Relaxed structures: LaCo2B2

One point defect at a time was put into LaCo2B2: Co vacancy; La vacancy; O interstitial. The perfect cell has 25 atoms. Its lattice was held, and the atoms relaxed.

A neutral Co vacancy in LaCo2B2 (I4/mmm), 25-atom cell, relaxed in r2SCAN (VASP):
{"group": "I-4", "cell": {"a": 8.012, "c": 10.256}, "sites": [["B", "4e", 0, 0, 0.3356], ["B", "8g", 0.0943, 0.2987, 0.8317], ["B", "8g", 0.0959, 0.3101, 0.1911], ["Co", "2d", 0, 0.5, 0.75], ["Co", "8g", 0.1004, 0.8057, 0.2508], ["Co", "8g", 0.1036, 0.7988, 0.7449], ["La", "2a", 0, 0, 0], ["La", "8g", 0.0988, 0.3027, 0.4948]]}

A neutral La vacancy in LaCo2B2 (I4/mmm), 25-atom cell, relaxed in r2SCAN (VASP):
{"group": "I4/m", "cell": {"a": 8.012, "c": 10.256}, "sites": [["B", "4e", 0, 0, 0.3373], ["B", "16i", 0.101, 0.3012, 0.1757], ["Co", "4d", 0, 0.5, 0.25], ["Co", "16i", 0.0981, 0.8024, 0.2532], ["La", "8h", 0.1293, 0.3087, 0.5]]}

A neutral La vacancy in LaCo2B2 (I4/mmm), 25-atom cell, relaxed in PBEsol (VASP):
{"group": "I4/m", "cell": {"a": 7.958, "c": 10.107}, "sites": [["B", "4e", 0, 0, 0.3404], ["B", "16i", 0.1014, 0.3014, 0.1727], ["Co", "4d", 0, 0.5, 0.25], ["Co", "16i", 0.0979, 0.8025, 0.2526], ["La", "8h", 0.1254, 0.3078, 0.5]]}

A neutral O interstitial in LaCo2B2 (I4/mmm), 25-atom cell, relaxed in r2SCAN (VASP):
{"group": "I4", "cell": {"a": 8.012, "c": 10.256}, "sites": [["B", "2a", 0, 0, 0.1142], ["B", "2a", 0, 0, 0.4833], ["B", "8c", 0.1002, 0.3017, 0.6478], ["B", "8c", 0.1024, 0.3037, 0.9801], ["Co", "4b", 0, 0.5, 0.0634], ["Co", "8c", 0.1012, 0.797, 0.0574], ["Co", "8c", 0.1017, 0.7979, 0.5699], ["La", "2a", 0, 0, 0.812], ["La", "8c", 0.0962, 0.298, 0.3124], ["O", "2a", 0, 0, 0.343]]}

A neutral O interstitial in LaCo2B2 (I4/mmm), 25-atom cell, relaxed in PBEsol (VASP):
{"group": "I4", "cell": {"a": 7.958, "c": 10.107}, "sites": [["B", "2a", 0, 0, 0.1217], ["B", "2a", 0, 0, 0.4801], ["B", "8c", 0.1002, 0.3015, 0.6506], ["B", "8c", 0.1021, 0.3031, 0.9774], ["Co", "4b", 0, 0.5, 0.0634], ["Co", "8c", 0.1012, 0.797, 0.0582], ["Co", "8c", 0.1014, 0.7983, 0.5693], ["La", "2a", 0, 0, 0.8129], ["La", "8c", 0.0969, 0.2987, 0.3125], ["O", "2a", 0, 0, 0.3368]]}
